Relaxed structures from a DFT study of Ag on Si's site in Si3N4 (P31c)

They can include metastable forms and reference structures, such as a clean host or a free molecule. Learned potentials proposed many of the starting structures, and made any amorphous part.

A periodic cell (AgN96Si71, charge -1), relaxed in r2SCAN:
168
Lattice="0 13.4278 0 11.6288 6.7139 0 -3.8763 6.7139 -11.2395" pbc="T T T"
Ag 6.605 16.826 -11.19
Si 2.522 23.583 -11.235
N -2.775 8.906 -11.032
N 1.247 11.318 -11.018
N 5.305 13.376 -11.044
N -2.444 13.496 -11.002
N 1.211 15.566 -11.022
N -2.613 17.995 -11.026
N 5.09 18.207 -11.01
N 1.426 20.123 -11.019
N 5.062 22.285 -11.019
N 2.711 9.346 -9.7
N -1.711 11.13 -9.725
N 2.848 13.123 -9.707
N -1.153 16.049 -9.718
N 2.179 17.83 -9.699
N -1.025 19.832 -9.71
N 6.754 19.845 -9.698
N 6.062 24.541 -9.709
Si 1.319 12.309 -9.597
Si -1.634 12.868 -9.601
Si 6.12 12.861 -9.602
N 0.002 13.429 -9.592
N 7.776 13.377 -9.606
Si 0.315 15.131 -9.597
Si -2.545 18.991 -9.608
Si 5.207 19.044 -9.575
Si 2.25 19.567 -9.592
N 3.869 20.165 -9.553
Si 4.18 21.855 -9.587
Si 8.032 15.081 -9.547
N 6.505 15.748 -9.444
N -0.004 8.957 -8.758
N 3.836 15.658 -8.693
N 7.749 22.384 -8.745
Si -1.359 9.992 -8.451
Si -0.227 7.268 -8.432
Si 1.564 9.609 -8.431
Si 3.648 13.965 -8.415
Si -2.305 16.314 -8.446
Si 2.503 16.704 -8.416
Si 7.54 20.7 -8.425
Si 6.398 23.421 -8.432
Si 5.401 16.294 -8.347
N -2.609 8.812 -8.216
N 1.197 11.295 -8.212
N 5.273 13.399 -8.19
N -2.45 13.454 -8.209
N 1.221 15.547 -8.2
N -2.659 17.997 -8.214
N 5.087 18.008 -8.192
N 1.415 20.169 -8.21
N 5.119 22.266 -8.207
N -1.03 7.024 -6.897
N 2.175 9.031 -6.899
N -1.173 10.808 -6.915
N 6.591 10.809 -6.897
N 2.828 13.717 -6.888
N -1.69 15.743 -6.92
N 2.705 17.536 -6.89
N 6.721 20.449 -6.902
Si 2.24 7.296 -6.786
Si 0.302 11.726 -6.788
Si 8.06 11.735 -6.803
N -0.008 13.427 -6.778
N 7.737 13.436 -6.8
Si -1.634 14.011 -6.787
Si 6.097 13.998 -6.776
Si 9.064 14.545 -6.787
Si 1.308 14.552 -6.778
N 5.974 15.727 -6.794
Si 4.183 18.445 -6.78
N 3.872 20.149 -6.77
Si 5.191 21.268 -6.787
N 0.005 17.917 -5.959
N 3.869 11.186 -5.928
N 7.734 17.891 -5.925
Si -1.35 16.888 -5.666
Si -0.224 6.168 -5.62
Si 2.518 10.155 -5.623
Si 5.447 10.541 -5.617
Si 3.642 12.871 -5.61
Si 6.375 16.866 -5.581
Si 9.313 17.238 -5.636
Si 1.564 17.252 -5.618
Si 7.516 19.583 -5.626
N 1.418 6.7 -5.398
N 5.085 8.852 -5.403
N 1.238 11.316 -5.404
N 9.001 11.332 -5.429
N 5.287 13.383 -5.389
N 1.209 15.564 -5.395
N 8.945 15.556 -5.408
N 5.1 18.03 -5.387
N 9.162 20.107 -5.416
N -1.169 16.059 -4.171
N -1.03 6.406 -4.086
N 2.718 9.33 -4.099
N 6.064 11.106 -4.082
N 2.83 13.121 -4.08
N 6.591 16.051 -4.057
N 2.174 17.83 -4.083
N 9.964 17.798 -4.124
N 6.7 19.838 -4.106
Si 2.239 6.138 -3.974
N 3.866 6.717 -3.969
Si 4.193 8.417 -3.978
Si 1.296 12.309 -3.975
Si 9.066 12.294 -3.983
Si 6.114 12.839 -3.966
N -0.028 13.427 -3.971
N 7.745 13.421 -3.982
Si 0.279 15.137 -3.978
Si 8.056 15.124 -3.979
Si 5.181 19.025 -3.976
Si 9.978 19.526 -3.997
N 7.741 8.914 -3.175
N 0.003 8.952 -3.146
N 3.876 15.664 -3.137
Si 9.329 9.561 -2.867
Si 7.529 7.23 -2.82
Si -0.223 7.271 -2.813
Si 1.574 9.597 -2.827
Si 6.422 9.967 -2.817
Si 3.636 13.983 -2.804
Si 5.442 16.321 -2.798
Si 2.524 16.693 -2.819
Si 10.277 16.693 -2.826
N 1.428 6.757 -2.594
N 5.119 8.828 -2.591
N 1.209 11.279 -2.602
N 8.949 11.262 -2.621
N 5.279 13.445 -2.586
N 1.244 15.536 -2.605
N 8.986 15.555 -2.604
N 5.098 18.012 -2.592
N 9.1 19.973 -2.608
N 10.016 8.813 -1.561
N 2.772 4.053 -1.279
N 6.72 7.013 -1.279
N 2.208 9.036 -1.3
N 6.614 10.79 -1.282
N 2.832 13.765 -1.258
N 10.593 13.818 -1.28
N 6.042 15.742 -1.266
N 10.474 17.495 -1.282
Si 4.208 5.013 -1.171
N 3.881 6.711 -1.164
Si 9.988 7.2 -1.248
Si 2.259 7.308 -1.174
Si 5.198 7.838 -1.169
Si 0.326 11.689 -1.165
Si 8.091 11.728 -1.181
N 0.009 13.369 -1.164
N 7.739 13.441 -1.2
Si 6.116 14.006 -1.171
Si 1.264 14.551 -1.175
Si 9.044 14.572 -1.174
N 0.19 4.714 -0.631
N 3.891 11.197 -0.324
N 7.745 17.898 -0.314
Si 1.581 3.873 -0.042
Si 7.536 6.16 -0.003
Si 2.551 10.148 -0.015
Si 5.466 10.54 -0.005
Si 3.658 12.884 -0.003
Si 11.407 12.963 -0.02
Si 9.321 17.256 -0.001

A periodic cell (AgN96Si71, charge +1, atomic moments summing to 1.6 μB), relaxed in r2SCAN:
168
Lattice="0 13.4278 0 11.6288 6.7139 0 -3.8763 6.7139 -11.2395" pbc="T T T"
Si -2.221 10.58 -11.235
Si 7.529 19.748 -11.215
N -2.833 8.927 -11.065
N 1.256 11.318 -11.019
N 5.3 13.382 -11.029
N -2.433 13.495 -10.997
N 1.212 15.57 -11.026
N -2.616 18.013 -11.027
N 5.13 18.149 -11.045
N 1.428 20.125 -11.022
N 5.074 22.278 -11.026
N 2.722 9.34 -9.705
N -1.662 11.125 -9.7
N 2.853 13.127 -9.706
N -1.152 16.051 -9.722
N 2.192 17.831 -9.712
N -1.029 19.848 -9.715
N 6.739 19.86 -9.685
N 6.065 24.536 -9.713
Si 1.325 12.308 -9.594
Si 6.123 12.842 -9.597
Si -1.613 12.87 -9.583
N 0.013 13.435 -9.591
N 7.767 13.402 -9.606
Si 0.32 15.138 -9.601
Si -2.544 19.003 -9.606
Si 5.214 19.034 -9.576
Si 2.251 19.564 -9.599
N 3.883 20.144 -9.585
Si 4.191 21.849 -9.596
Si 8.075 15.087 -9.535
N 6.602 15.921 -9.443
N 0.015 8.952 -8.755
N 3.853 15.667 -8.723
N 7.756 22.386 -8.745
Si -0.214 7.264 -8.432
Si 1.583 9.608 -8.43
Si -1.319 9.992 -8.421
Si 3.651 13.975 -8.422
Si -2.298 16.32 -8.449
Si 2.507 16.709 -8.427
Si 7.54 20.709 -8.406
Si 6.401 23.416 -8.432
Si 5.391 16.32 -8.342
N -2.575 8.808 -8.215
N 1.207 11.294 -8.211
N 5.295 13.442 -8.21
N -2.451 13.453 -8.209
N 1.232 15.551 -8.207
N -2.659 18.004 -8.218
N 5.086 18.016 -8.197
N 1.427 20.162 -8.213
N 5.125 22.257 -8.214
N -1.017 7.02 -6.897
N 2.186 9.031 -6.898
N -1.157 10.809 -6.898
N 6.594 10.812 -6.904
N 2.842 13.729 -6.894
N -1.683 15.746 -6.923
N 2.712 17.534 -6.9
N 6.725 20.451 -6.892
Si 2.245 7.298 -6.787
Si 0.316 11.732 -6.785
Si 8.064 11.732 -6.803
N 0 13.431 -6.782
N 7.752 13.436 -6.8
Si -1.626 14.016 -6.79
Si 6.115 13.998 -6.778
Si 9.084 14.54 -6.777
Si 1.316 14.554 -6.788
N 6.006 15.732 -6.825
Si 4.181 18.453 -6.779
N 3.876 20.152 -6.781
Si 5.194 21.271 -6.786
N 3.874 11.19 -5.936
N 0.01 17.913 -5.949
N 7.745 17.895 -5.932
Si -1.344 16.885 -5.666
Si -0.213 6.167 -5.62
Si 2.525 10.157 -5.624
Si 5.447 10.542 -5.626
Si 3.648 12.874 -5.616
Si 6.391 16.873 -5.589
Si 9.321 17.243 -5.63
Si 1.574 17.254 -5.623
Si 7.527 19.585 -5.624
N 1.425 6.699 -5.399
N 5.085 8.854 -5.404
N 1.247 11.318 -5.404
N 9.005 11.325 -5.428
N 5.293 13.394 -5.398
N 1.215 15.567 -5.403
N 8.953 15.56 -5.408
N 5.108 18.027 -5.397
N 9.171 20.117 -5.417
N -1.173 16.042 -4.161
N -1.025 6.408 -4.088
N 2.717 9.331 -4.098
N 6.056 11.113 -4.091
N 2.84 13.127 -4.083
N 6.594 16.049 -4.069
N 2.182 17.831 -4.086
N 9.957 17.809 -4.109
N 6.706 19.825 -4.104
Si 2.244 6.137 -3.977
N 3.87 6.715 -3.973
Si 4.187 8.415 -3.984
Si 1.31 12.309 -3.981
Si 9.071 12.305 -3.997
Si 6.115 12.843 -3.974
N -0.015 13.428 -3.973
N 7.749 13.424 -3.981
Si 0.293 15.132 -3.998
Si 8.061 15.126 -3.982
Si 5.181 19.019 -3.982
Si 9.994 19.535 -4.012
N 7.705 8.918 -3.213
N 0.007 8.954 -3.139
N 3.874 15.667 -3.131
Si 9.268 9.574 -2.935
Si 7.509 7.237 -2.828
Si -0.216 7.274 -2.819
Si 1.577 9.607 -2.828
Si 6.388 9.974 -2.829
Si 3.648 13.984 -2.81
Si 5.446 16.319 -2.803
Si 2.523 16.695 -2.825
Si 10.283 16.695 -2.822
N 1.426 6.738 -2.586
N 5.105 8.828 -2.59
N 1.214 11.29 -2.601
N 8.956 11.261 -2.634
N 5.286 13.447 -2.589
N 1.222 15.554 -2.604
N 8.993 15.551 -2.606
N 5.097 18.008 -2.595
N 9.118 20.029 -2.62
N 9.855 8.813 -1.532
N 2.768 4.061 -1.278
N 6.723 7.022 -1.283
N 2.204 9.039 -1.297
N 6.613 10.784 -1.29
N 2.834 13.772 -1.261
N 10.6 13.796 -1.281
N 6.057 15.74 -1.273
N 10.473 17.512 -1.284
Si 4.222 5.018 -1.173
N 3.882 6.711 -1.165
Si 9.977 7.156 -1.223
Si 2.267 7.314 -1.183
Si 5.195 7.841 -1.168
Si 0.329 11.694 -1.171
Si 8.076 11.72 -1.213
N 0.003 13.39 -1.169
N 7.749 13.427 -1.196
Si 6.119 14.006 -1.172
Si 1.278 14.547 -1.2
Si 9.05 14.568 -1.182
N 0.218 4.724 -0.428
N 3.889 11.203 -0.325
N 7.752 17.902 -0.318
Ag 10.488 10.062 -0.09
Si 7.524 6.16 -0.003
Si 2.546 10.156 -0.015
Si 5.461 10.542 -0.009
Si 3.659 12.888 -0.003
Si 6.406 16.866 0.001
Si 9.323 17.25 -0.005

A periodic cell (AgN96Si71, charge -2, atomic moments summing to 0.8 μB), relaxed in r2SCAN:
168
Lattice="0 13.4278 0 11.6288 6.7139 0 -3.8763 6.7139 -11.2395" pbc="T T T"
Si 2.52 23.598 -11.236
N 5.312 13.391 -11.057
N -2.665 8.841 -11.008
N 1.247 11.33 -11.017
N -2.461 13.482 -10.993
N 1.211 15.566 -11.024
N -2.608 17.985 -11.026
N 4.965 18.287 -11
N 1.425 20.125 -11.025
N 5.064 22.286 -11.022
N 2.719 9.372 -9.7
N -1.684 11.117 -9.718
N 2.853 13.133 -9.712
N -1.147 16.047 -9.72
N 2.166 17.835 -9.697
N -1.015 19.818 -9.711
N 6.728 19.856 -9.69
N 6.065 24.55 -9.718
Si 1.321 12.318 -9.596
Si -1.639 12.852 -9.607
Si 6.135 12.876 -9.611
N 0 13.432 -9.589
N 7.782 13.387 -9.613
Si 0.321 15.13 -9.596
Si 8.057 15.109 -9.567
Si -2.547 18.999 -9.617
Si 5.177 19.063 -9.574
Si 2.247 19.574 -9.592
Si 4.179 21.871 -9.585
N 3.847 20.202 -9.52
N 6.619 15.857 -9.394
N 0.02 8.954 -8.754
N 3.866 15.674 -8.706
N 7.748 22.385 -8.749
Si -1.34 9.983 -8.454
Si -2.307 16.314 -8.46
Si -0.23 7.269 -8.432
Si 1.575 9.617 -8.43
Si 3.662 13.985 -8.426
Si 5.454 16.319 -8.359
Si 2.524 16.709 -8.422
Si 7.536 20.696 -8.433
Si 6.4 23.427 -8.44
N -2.556 8.787 -8.217
N 1.209 11.303 -8.209
N -2.453 13.45 -8.211
N 5.284 13.414 -8.201
N 1.24 15.546 -8.206
N -2.662 17.998 -8.225
N 5.077 18.026 -8.186
N 1.41 20.162 -8.204
N 5.119 22.28 -8.203
N -1.024 7.016 -6.891
N 2.183 9.032 -6.899
N -1.165 10.806 -6.914
N 6.592 10.814 -6.905
N 2.839 13.724 -6.897
N -1.687 15.742 -6.939
N 2.709 17.532 -6.887
N 6.723 20.457 -6.899
Si 2.241 7.295 -6.787
Si 0.303 11.729 -6.791
Si 8.058 11.743 -6.816
N -0.005 13.43 -6.78
N 7.739 13.441 -6.806
Si -1.635 14.01 -6.794
Si 6.102 14.014 -6.785
Si 9.073 14.544 -6.795
Si 1.315 14.553 -6.781
N 5.947 15.733 -6.773
Si 4.184 18.447 -6.777
N 3.872 20.152 -6.758
Si 5.191 21.272 -6.789
N 0.015 17.919 -5.977
N 3.869 11.185 -5.934
N 7.732 17.888 -5.92
Si -1.344 16.896 -5.696
Si -0.217 6.164 -5.621
Si 2.518 10.157 -5.624
Si 5.448 10.543 -5.625
Si 3.646 12.872 -5.62
Si 6.368 16.864 -5.575
Si 1.568 17.244 -5.617
Si 9.314 17.231 -5.644
Si 7.514 19.582 -5.628
N 1.42 6.703 -5.395
N 5.084 8.855 -5.404
N 1.238 11.316 -5.407
N 9.007 11.338 -5.448
N 5.292 13.376 -5.401
N 1.206 15.559 -5.396
N 8.946 15.551 -5.409
N 5.099 18.034 -5.38
N 9.162 20.106 -5.419
N -1.172 16.074 -4.206
N -1.027 6.396 -4.088
N 2.717 9.328 -4.102
N 6.061 11.104 -4.09
N 2.831 13.121 -4.091
N 2.169 17.828 -4.081
N 9.978 17.785 -4.134
N 6.693 19.838 -4.108
Si 2.235 6.135 -3.969
N 3.861 6.718 -3.964
Si 4.19 8.414 -3.981
Si 1.296 12.308 -3.977
Si 9.062 12.294 -3.997
Si 6.115 12.84 -3.975
N -0.033 13.423 -3.973
N 7.745 13.424 -4.002
Si 0.267 15.14 -3.97
Si 8.058 15.125 -3.978
N 6.596 16.06 -4.045
Si 5.175 19.026 -3.971
Si 9.975 19.512 -4.004
N 7.737 8.908 -3.178
N 0.006 8.934 -3.141
N 3.873 15.67 -3.138
Si 9.325 9.566 -2.904
Si 7.529 7.22 -2.821
Si -0.231 7.252 -2.8
Si 1.575 9.585 -2.827
Si 6.416 9.965 -2.822
Si 3.633 13.986 -2.813
Si 5.434 16.328 -2.795
Si 2.514 16.692 -2.805
Si 10.286 16.683 -2.829
N 1.42 6.741 -2.587
N 5.114 8.824 -2.595
N 1.214 11.268 -2.609
N 8.915 11.264 -2.641
N 5.278 13.453 -2.6
N 1.252 15.518 -2.608
N 8.997 15.548 -2.605
N 5.081 18.016 -2.585
N 9.085 19.93 -2.612
N 10.1 8.744 -1.696
N 2.744 4.059 -1.271
N 6.716 7.017 -1.282
Si 10.009 7.164 -1.276
N 2.206 9.026 -1.298
N 6.591 10.798 -1.3
N 2.839 13.736 -1.277
N 10.588 13.777 -1.273
N 6.026 15.759 -1.259
N 10.482 17.487 -1.286
Si 4.181 5.008 -1.161
N 3.87 6.712 -1.159
Si 2.239 7.293 -1.158
Si 5.189 7.835 -1.171
Si 0.338 11.675 -1.168
Si 8.056 11.759 -1.19
N 0.026 13.346 -1.167
N 7.715 13.477 -1.245
Si 6.103 14.025 -1.179
Si 1.279 14.544 -1.159
Si 9.05 14.56 -1.173
N 0.121 4.609 -0.473
N 3.892 11.191 -0.327
N 7.75 17.907 -0.319
Ag 10.118 10.002 -0.096
Si 1.538 3.821 -0.015
Si 7.541 6.17 -0.008
Si 2.555 10.141 -0.017
Si 5.467 10.541 -0.007
Si 3.659 12.879 -0.009
Si 11.391 12.887 -0.002
Si 9.324 17.255 -0.006

A periodic cell (AgN96Si71, atomic moments summing to 0.8 μB), relaxed in r2SCAN:
168
Lattice="0 13.4278 0 11.6288 6.7139 0 -3.8763 6.7139 -11.2395" pbc="T T T"
Si 3.65 12.871 -11.238
Ag 6.68 16.795 -11.227
Si 2.528 23.576 -11.235
N -2.864 8.947 -11.059
N 1.256 11.316 -11.017
N 5.299 13.371 -11.024
N -2.433 13.504 -10.999
N 1.21 15.569 -11.024
N -2.615 18.008 -11.028
N 5.142 18.135 -11.039
N 1.428 20.122 -11.019
N 5.069 22.279 -11.022
N 2.719 9.333 -9.701
N -1.696 11.131 -9.718
N 2.849 13.122 -9.703
N -1.152 16.052 -9.72
N 2.188 17.827 -9.706
N -1.029 19.842 -9.712
N 6.756 19.834 -9.701
N 6.063 24.531 -9.707
Si 1.321 12.307 -9.594
Si 6.119 12.842 -9.588
Si -1.624 12.874 -9.595
N 0.009 13.432 -9.592
N 7.771 13.38 -9.603
Si 0.317 15.135 -9.599
Si -2.544 18.994 -9.605
Si 5.22 19.016 -9.587
Si 2.255 19.561 -9.596
N 3.887 20.137 -9.582
Si 4.189 21.84 -9.594
Si 8.034 15.075 -9.522
N 6.527 15.795 -9.441
N 0.003 8.956 -8.76
N 3.837 15.654 -8.702
N 7.754 22.379 -8.746
Si -0.218 7.267 -8.433
Si 1.573 9.606 -8.431
Si -1.342 9.994 -8.441
Si 3.648 13.962 -8.412
Si -2.302 16.314 -8.446
Si 2.503 16.703 -8.42
Si 7.54 20.696 -8.422
Si 6.4 23.411 -8.431
Si 5.391 16.291 -8.339
N -2.593 8.81 -8.217
N 1.202 11.292 -8.212
N 5.28 13.409 -8.189
N -2.449 13.452 -8.209
N 1.222 15.549 -8.202
N -2.659 17.997 -8.214
N 5.087 18 -8.198
N 1.424 20.166 -8.214
N 5.123 22.253 -8.212
N -1.021 7.022 -6.898
N 2.179 9.029 -6.899
N -1.167 10.809 -6.908
N 6.594 10.806 -6.9
N 2.831 13.719 -6.886
N -1.687 15.744 -6.918
N 2.709 17.535 -6.896
N 6.723 20.445 -6.901
Si 2.244 7.295 -6.787
Si 0.309 11.728 -6.787
Si 8.062 11.731 -6.801
N -0.005 13.428 -6.78
N 7.746 13.435 -6.798
Si -1.631 14.013 -6.789
Si 6.105 13.996 -6.771
Si 9.076 14.542 -6.781
Si 1.31 14.552 -6.783
N 5.986 15.726 -6.802
Si 4.184 18.447 -6.784
N 3.874 20.147 -6.781
Si 5.193 21.265 -6.787
N 3.871 11.187 -5.932
N 0.007 17.914 -5.948
N 7.739 17.892 -5.93
Si -1.348 16.884 -5.66
Si -0.218 6.167 -5.62
Si 2.521 10.155 -5.624
Si 5.447 10.54 -5.622
Si 3.645 12.87 -5.61
Si 6.383 16.868 -5.584
Si 9.316 17.243 -5.631
Si 1.571 17.255 -5.62
Si 7.522 19.583 -5.627
N 1.423 6.697 -5.4
N 5.085 8.851 -5.405
N 1.242 11.316 -5.403
N 9.003 11.328 -5.426
N 5.29 13.387 -5.388
N 1.212 15.567 -5.4
N 8.953 15.559 -5.407
N 5.106 18.03 -5.393
N 9.167 20.113 -5.416
N -1.171 16.047 -4.155
N -1.026 6.412 -4.088
N 2.718 9.332 -4.098
N 6.057 11.11 -4.086
N 2.837 13.123 -4.077
N 6.594 16.05 -4.062
N 2.181 17.831 -4.084
N 9.953 17.812 -4.111
N 6.708 19.832 -4.104
Si 2.244 6.139 -3.976
N 3.871 6.716 -3.972
Si 4.19 8.416 -3.982
Si 1.304 12.309 -3.978
Si 9.069 12.304 -3.991
Si 6.114 12.841 -3.967
N -0.017 13.43 -3.972
N 7.747 13.424 -3.979
Si 0.291 15.136 -3.99
Si 8.059 15.127 -3.981
Si 5.185 19.022 -3.98
Si 9.99 19.54 -4.004
N 7.72 8.924 -3.205
N 0.005 8.961 -3.144
N 3.878 15.664 -3.136
Si 9.291 9.579 -2.899
Si 7.517 7.245 -2.825
Si -0.218 7.28 -2.819
Si 1.576 9.606 -2.826
Si 6.402 9.974 -2.823
Si 3.643 13.984 -2.803
Si 5.447 16.318 -2.799
Si 2.529 16.694 -2.824
Si 10.278 16.698 -2.821
N 1.431 6.759 -2.595
N 5.113 8.828 -2.591
N 1.211 11.29 -2.599
N 8.955 11.267 -2.629
N 5.282 13.443 -2.582
N 1.232 15.55 -2.605
N 8.988 15.556 -2.604
N 5.105 18.009 -2.595
N 9.124 20.041 -2.613
N 9.883 8.833 -1.507
N 2.788 4.047 -1.279
N 6.726 7.021 -1.28
N 2.209 9.041 -1.299
N 6.615 10.788 -1.285
N 2.828 13.781 -1.251
N 10.6 13.819 -1.284
N 6.053 15.736 -1.269
N 10.471 17.509 -1.281
Si 4.224 5.014 -1.173
N 3.886 6.709 -1.165
Si 9.973 7.189 -1.209
Si 2.267 7.314 -1.179
Si 5.198 7.84 -1.168
Si 0.324 11.698 -1.167
Si 8.095 11.715 -1.192
N -0.002 13.39 -1.163
N 7.752 13.425 -1.19
Si 6.124 14.001 -1.169
Si 1.262 14.556 -1.19
Si 9.049 14.571 -1.179
N 0.225 4.741 -0.609
N 3.89 11.203 -0.325
N 7.748 17.898 -0.314
Si 1.618 3.897 -0.037
Si 2.548 10.155 -0.015
Si 5.464 10.542 -0.008
Si 3.658 12.889 0
Si 11.416 12.995 -0.016
Si 9.322 17.251 0

A periodic cell (AgN48Si35, charge -1), relaxed in r2SCAN:
84
Lattice="3.8763 -6.7139 5.6197 -7.7525 0 5.6197 -3.8763 -6.7139 -5.6197" pbc="T T T"
N -3.862 -6.751 -3.992
N -2.715 -8.9 -2.639
N -6.354 -6.734 -2.57
N -2.576 -4.622 -2.597
N -5.04 -9.366 -1.293
N -8.801 -6.412 -1.263
N -1.017 -6.383 -1.256
N -1.147 -2.643 -1.257
Si -3.577 -8.409 -1.201
N -3.904 -6.691 -1.218
Si -5.528 -6.127 -1.166
Si -2.567 -5.595 -1.169
N -5.647 -4.404 -1.215
Ag -1.109 -10.047 -0.393
Si -6.17 -9.613 -0.002
Si -7.976 -7.268 0.01
Si -5.245 -3.28 0.012
Si -2.317 -2.897 0.007
Si -0.207 -7.142 0.07
N -2.652 -8.68 0.152
N -6.334 -6.745 0.23
N -2.688 -4.586 0.22
N -5.577 -9.042 1.542
N -1.077 -6.971 1.548
N -5.03 -4.087 1.542
N -1.715 -2.324 1.54
Si -10.312 -7.861 1.631
Si -2.56 -7.85 1.609
N -8.773 -7.043 1.552
Si -3.574 -5.027 1.645
Si 0.287 -11.743 1.681
N -1.149 -10.954 1.704
Si -5.51 -7.306 1.651
N -3.895 -6.718 1.657
Si -1.63 -0.585 1.656
N -0.096 -4.522 2.345
N -3.893 -11.206 2.512
N -7.72 -4.498 2.505
Si 1.455 -3.882 2.7
Si -4.102 -12.887 2.822
Si -2.296 -10.556 2.813
Si -5.226 -10.169 2.818
Si -7.967 -6.177 2.83
Si -0.246 -6.189 2.819
Si -6.165 -3.823 2.808
Si -9.062 -3.464 2.83
Si -1.384 -3.466 2.791
N -6.542 -11.3 3.046
N -2.667 -8.855 3.008
N 1.341 -6.884 3.008
N -6.325 -6.715 3.048
N -2.671 -4.604 3.045
N -6.542 -2.141 3.029
N 1.854 -4.668 4.14
N -4.991 -9.361 4.349
N -5.538 -4.395 4.324
Si -3.536 -8.42 4.433
N -1.03 -6.397 4.365
Si 2.172 -6.274 4.409
Si -6.465 -12.313 4.46
N -3.873 -6.724 4.465
Si -5.492 -6.125 4.454
Si -2.566 -5.594 4.462
Si -7.434 -1.713 4.454
N -0.017 -8.969 5.305
N -3.863 -2.236 5.299
N -7.493 -8.726 5.447
Si -0.238 -7.284 5.636
Si -5.208 -3.272 5.597
Si -6.07 -9.609 5.675
N -6.564 -11.274 5.837
N -2.623 -8.808 5.838
N 1.414 -6.807 5.845
N -2.679 -4.582 5.848
N -6.486 -2.122 5.818
N -6.297 -6.612 5.887
N -5.051 -4.092 7.122
N -5.408 -9.052 7.164
N -1.038 -7.026 7.167
Si -2.57 -7.834 7.269
Si -5.498 -7.319 7.257
N -3.88 -6.706 7.286
Si -3.585 -5.006 7.269
N -3.902 -6.735 10.069

A periodic cell (AgN48Si35, charge -1), relaxed in r2SCAN:
84
Lattice="3.8763 -6.7139 5.6197 -7.7525 0 5.6197 -3.8763 -6.7139 -5.6197" pbc="T T T"
N -3.844 -6.701 -3.975
N -2.696 -8.865 -2.625
N -6.299 -6.667 -2.582
N -2.486 -4.655 -2.544
N -5.023 -9.342 -1.292
N -8.752 -6.396 -1.267
N -1.122 -2.625 -1.258
Si -3.551 -8.407 -1.16
N -3.866 -6.678 -1.189
N -0.999 -6.436 -1.247
Si -5.486 -6.113 -1.141
Si -2.513 -5.613 -1.121
N -5.629 -4.384 -1.141
Si -6.146 -9.598 0.003
Si -0.24 -7.352 0.018
Si -7.944 -7.256 0.009
Si -2.283 -2.887 0.007
Ag -1.417 -10.458 0.089
Si -5.209 -3.231 0.054
N -6.305 -6.74 0.234
N -2.651 -4.568 0.241
N -2.758 -8.708 0.251
N -8.748 -7.031 1.547
N -1.042 -7.041 1.538
N -1.677 -2.288 1.531
N -5.57 -9.023 1.553
Si -10.289 -7.832 1.644
Si -2.586 -7.83 1.646
N -4.991 -4.042 1.569
Si -1.598 -0.552 1.648
Si 0.401 -11.721 1.734
Si -5.491 -7.287 1.663
N -3.887 -6.668 1.704
Si -3.549 -4.994 1.67
N -0.917 -10.675 1.983
N -0.035 -4.499 2.393
N -3.824 -11.161 2.516
N -7.695 -4.488 2.508
Si 1.534 -3.825 2.669
Si -4.062 -12.846 2.827
Si -5.198 -10.145 2.824
Si -7.958 -6.173 2.84
Si -0.225 -6.186 2.786
Si -6.147 -3.815 2.817
Si -9.033 -3.453 2.829
Si -1.34 -3.437 2.799
Si -2.276 -10.473 2.941
N -6.473 -11.319 3.037
N 1.37 -6.85 3.004
N -6.317 -6.702 3.047
N -6.517 -2.129 3.036
N -2.678 -8.8 3.075
N -2.627 -4.579 3.052
N 2.219 -4.596 3.964
N -1.008 -6.377 4.348
Si 2.262 -6.225 4.347
N -5.544 -4.396 4.335
N -4.987 -9.355 4.368
Si -6.421 -12.31 4.47
Si -3.555 -8.389 4.49
N -3.871 -6.691 4.498
Si -5.507 -6.134 4.468
Si -2.547 -5.573 4.469
Si -7.404 -1.71 4.464
N -7.645 -8.967 5.249
N 0.026 -8.925 5.323
N -3.836 -2.219 5.274
Si -6.141 -9.641 5.641
Si -0.198 -7.229 5.624
Si -5.18 -3.249 5.571
N -6.33 -6.758 5.843
N 1.459 -6.684 5.828
N -6.462 -2.103 5.831
N -6.479 -11.334 5.89
N -2.602 -8.779 5.869
N -2.639 -4.569 5.858
N -5.02 -4.07 7.065
N -5.481 -9.066 7.156
Si -5.496 -7.337 7.243
N -0.999 -6.984 7.166
Si -2.538 -7.799 7.289
N -3.877 -6.697 7.294
Si -3.567 -4.987 7.279
N -3.846 -6.743 10.076
